Tetragonal Nb3C2 from first principles

This crystal was built from Nb3B2 (P4/mbm) by replacing B by C.

We optimised the atoms and lattice with plane-wave r2SCAN in our DFT code, keeping the symmetry. For comparison we relaxed it with PBEsol (our DFT code) and the machine-learned potential PET-OMAD-S.

Computing times, on virtual CPUs of a shared Intel Xeon (Granite Rapids) server
Method | k-points | One run
r2SCAN (our DFT code) | 5×5×10 | 46 s on 1 CPU
r2SCAN (VASP) | 5×5×10 | not given
PBEsol (our DFT code) | 5×5×10 | 47 s on 1 CPU
SCAN (VASP) | 5×5×10 | not given
PET-OMAD-S | n/a | under 1 s on 1 CPU
One run is the wall time to compute the 10-atom cell from scratch, at fixed geometry with those k-points, plus any analysis of its bands, orbitals and charges, which differs between methods.

The formation energy's elemental references include diamond-cubic C. The density of states is a broadened average over interpolated bands, and can be 20% or more from the value at the Fermi level itself.

The crystal is tetragonal, P4/mbm (No. 127), with a = 6.179 Å, c = 3.176 Å. Its sites are C 4g (0.152, 0.348, 0); Nb 2a (0, 0, 0), 4h (0.344, 0.156, 1/2).

Property | r2SCAN | PBEsol | PET-OMAD-S
Formation energy (eV/atom) | −0.287 | −0.271 | −0.303
Volume per atom (Å³) | 12.13 | 11.84 | 11.81
Bulk modulus (GPa) | n/a | n/a | 265
Density of states within 0.4 eV of E_F (states/eV per atom) | 0.43 | 0.45 | n/a

It has no band gap in r2SCAN, and the states at the Fermi level are mainly Nb d.

At 0 K, PET-OMAD-S finds no imaginary vibration in a supercell of 20 atoms.